Relaxed structures: HfZr2O6

In HfZr2O6, every Zr atom was replaced by Ti, V, Sn or Ta. Each began in the structure of HfZr2O6, and the atoms and the lattice relaxed within its symmetry.

HfZr2O6 (P-3m1), unstable to distortion according to a learned potential, relaxed in PBE (GPAW):
{"group": "P-3m1", "cell": {"a": 3.606, "c": 8.834}, "sites": [["Hf", "1b", 0, 0, 0.5], ["O", "2c", 0, 0, 0.2506], ["O", "2d", "1/3", "2/3", 0.0834], ["O", "2d", "1/3", "2/3", 0.5828], ["Zr", "2d", "1/3", "2/3", 0.8331]]}

HfTi2O6 (P-3m1), unstable to distortion according to a learned potential, relaxed in PBE (GPAW):
{"group": "P-3m1", "cell": {"a": 3.514, "c": 8.405}, "sites": [["Hf", "1b", 0, 0, 0.5], ["O", "2c", 0, 0, 0.2345], ["O", "2d", "1/3", "2/3", 0.08], ["O", "2d", "1/3", "2/3", 0.5919], ["Ti", "2d", "1/3", "2/3", 0.8433]]}

HfSn2O6 (P-3m1), unstable to distortion according to a learned potential, relaxed in PBE (GPAW) (doubtful):
{"group": "P-3m1", "cell": {"a": 3.564, "c": 9.156}, "sites": [["Hf", "1b", 0, 0, 0.5], ["O", "2c", 0, 0, 0.2527], ["O", "2d", "1/3", "2/3", 0.0835], ["O", "2d", "1/3", "2/3", 0.5838], ["Sn", "2d", "1/3", "2/3", 0.8327]]}

HfTa2O6 (P-3m1), relaxed in PBE (GPAW):
{"group": "P-3m1", "cell": {"a": 3.625, "c": 8.352}, "sites": [["Hf", "1b", 0, 0, 0.5], ["O", "2c", 0, 0, 0.2397], ["O", "2d", "1/3", "2/3", 0.1021], ["O", "2d", "1/3", "2/3", 0.5882], ["Ta", "2d", "1/3", "2/3", 0.8465]]}

HfTa2O6 (P-3m1), held on the lattice of HfZr2O6, relaxed in PBE (GPAW):
{"group": "P-3m1", "cell": {"a": 3.606, "c": 8.834}, "sites": [["Hf", "1b", 0, 0, 0.5], ["O", "2c", 0, 0, 0.244], ["O", "2d", "1/3", "2/3", 0.0931], ["O", "2d", "1/3", "2/3", 0.5901], ["Ta", "2d", "1/3", "2/3", 0.8455]]}
